Relaxed structures: NaHgSe

A uniaxial stress strained NaHgSe along [001]. Positive strain is tensile. Indices refer to the conventional cell of the ordered crystal (C2/m). The atoms and the rest of the lattice relaxed, so that the only stress is the imposed one.

NaHgSe (C2/m), relaxed in PBEsol (VASP):
{"group": "C2/m", "cell": {"a": 7.322, "b": 5.363, "c": 8.409, "beta": 93.65}, "sites": [["Hg", "4i", 0.1262, 0.5, 0.3971], ["Na", "4i", 0.244, 0.5, 0.8648], ["Se", "4i", 0.125, 0, 0.7949]]}

NaHgSe (C2/m), -1% uniaxial strain along [001], relaxed in PBEsol (VASP):
{"group": "C2/m", "cell": {"a": 7.35, "b": 5.373, "c": 8.323, "beta": 93.61}, "sites": [["Hg", "4i", 0.1275, 0.5, 0.3976], ["Na", "4i", 0.2425, 0.5, 0.8634], ["Se", "4i", 0.123, 0, 0.7948]]}

NaHgSe (C2/m), +1% uniaxial strain along [001], relaxed in PBEsol (VASP):
{"group": "C2/m", "cell": {"a": 7.295, "b": 5.355, "c": 8.491, "beta": 93.63}, "sites": [["Hg", "4i", 0.125, 0.5, 0.3965], ["Na", "4i", 0.2453, 0.5, 0.8661], ["Se", "4i", 0.1268, 0, 0.7952]]}

NaHgSe (C2/m), +2% uniaxial strain along [001], relaxed in PBEsol (VASP):
{"group": "C2/m", "cell": {"a": 7.269, "b": 5.348, "c": 8.575, "beta": 93.6}, "sites": [["Hg", "4i", 0.1236, 0.5, 0.3959], ["Na", "4i", 0.2466, 0.5, 0.8673], ["Se", "4i", 0.1288, 0, 0.7956]]}

NaHgSe (C2/m), +2% uniaxial strain along [001], other dimensions held, relaxed in PBEsol (VASP):
{"group": "C2/m", "cell": {"a": 7.323, "b": 5.364, "c": 8.575, "beta": 93.72}, "sites": [["Hg", "4i", 0.1226, 0.5, 0.3958], ["Na", "4i", 0.2499, 0.5, 0.8662], ["Se", "4i", 0.1313, 0, 0.7951]]}
